Relaxed structures: Nb2RhAl3

In Nb2RhAl3, a fraction x of the Rh atoms was replaced by Ru. Every composition used one cell of 12 atoms with 2 of these sites, and the atoms and the lattice relaxed.

Nb2RhAl3 (P63/mmc), relaxed in LDA (VASP):
{"group": "P6_3/mmc", "cell": {"a": 5.17, "c": 7.769}, "sites": [["Al", "6h", 0.1698, 0.3396, 0.75], ["Nb", "4f", "1/3", "2/3", 0.0725], ["Rh", "2a", 0, 0, 0]]}

Nb2RhAl3 (P63/mmc), relaxed in SCAN (VASP):
{"group": "P6_3/mmc", "cell": {"a": 5.211, "c": 7.776}, "sites": [["Al", "6h", 0.1696, 0.3392, 0.75], ["Nb", "4f", "1/3", "2/3", 0.0733], ["Rh", "2a", 0, 0, 0]]}

Nb2RhAl3 (P63/mmc), relaxed in MS1 (VASP):
{"group": "P6_3/mmc", "cell": {"a": 5.208, "c": 7.857}, "sites": [["Al", "6h", 0.1697, 0.3394, 0.75], ["Nb", "4f", "1/3", "2/3", 0.073], ["Rh", "2a", 0, 0, 0]]}

Nb2RhAl3 (P63/mmc), relaxed in HSE06 (our DFT code):
{"group": "P6_3/mmc", "cell": {"a": 5.196, "c": 7.845}, "sites": [["Al", "6h", 0.1694, 0.3388, 0.75], ["Nb", "4f", "1/3", "2/3", 0.0732], ["Rh", "2a", 0, 0, 0]]}

Nb4RuRhAl6 (P-3m1), relaxed in PBEsol (our DFT code):
{"group": "P-3m1", "cell": {"a": 5.179, "c": 7.866}, "sites": [["Al", "6i", 0.1694, 0.3388, 0.749], ["Nb", "2d", "1/3", "2/3", 0.0736], ["Nb", "2d", "1/3", "2/3", 0.4285], ["Rh", "1b", 0, 0, 0.5], ["Ru", "1a", 0, 0, 0]]}

Nb4RuRhAl6 (P-3m1), relaxed in LDA (VASP):
{"group": "P-3m1", "cell": {"a": 5.158, "c": 7.814}, "sites": [["Al", "6i", 0.1695, 0.339, 0.7489], ["Nb", "2d", "1/3", "2/3", 0.0734], ["Nb", "2d", "1/3", "2/3", 0.4286], ["Rh", "1b", 0, 0, 0.5], ["Ru", "1a", 0, 0, 0]]}

Nb4RuRhAl6 (P-3m1), relaxed in SCAN (VASP):
{"group": "P-3m1", "cell": {"a": 5.199, "c": 7.825}, "sites": [["Al", "6i", 0.1693, 0.3387, 0.7487], ["Nb", "2d", "1/3", "2/3", 0.0744], ["Nb", "2d", "1/3", "2/3", 0.4276], ["Rh", "1b", 0, 0, 0.5], ["Ru", "1a", 0, 0, 0]]}

Nb4RuRhAl6 (P-3m1), relaxed in MS1 (VASP):
{"group": "P-3m1", "cell": {"a": 5.197, "c": 7.899}, "sites": [["Al", "6i", 0.1694, 0.3387, 0.7488], ["Nb", "2d", "1/3", "2/3", 0.0737], ["Nb", "2d", "1/3", "2/3", 0.4283], ["Rh", "1b", 0, 0, 0.5], ["Ru", "1a", 0, 0, 0]]}

Nb4RuRhAl6 (P-3m1), relaxed in HSE06 (our DFT code):
{"group": "P-3m1", "cell": {"a": 5.186, "c": 7.875}, "sites": [["Al", "6i", 0.1688, 0.3377, 0.7485], ["Nb", "2d", "1/3", "2/3", 0.0743], ["Nb", "2d", "1/3", "2/3", 0.4278], ["Rh", "1b", 0, 0, 0.5], ["Ru", "1a", 0, 0, 0]]}

Nb2RuAl3 (P63/mmc), relaxed in LDA (VASP):
{"group": "P6_3/mmc", "cell": {"a": 5.143, "c": 7.876}, "sites": [["Al", "6h", 0.1692, 0.3384, 0.75], ["Nb", "4f", "1/3", "2/3", 0.0716], ["Ru", "2a", 0, 0, 0]]}

Nb2RuAl3 (P63/mmc), relaxed in HSE06 (our DFT code):
{"group": "P6_3/mmc", "cell": {"a": 5.168, "c": 7.94}, "sites": [["Al", "6h", 0.1684, 0.3367, 0.75], ["Nb", "4f", "1/3", "2/3", 0.0729], ["Ru", "2a", 0, 0, 0]]}
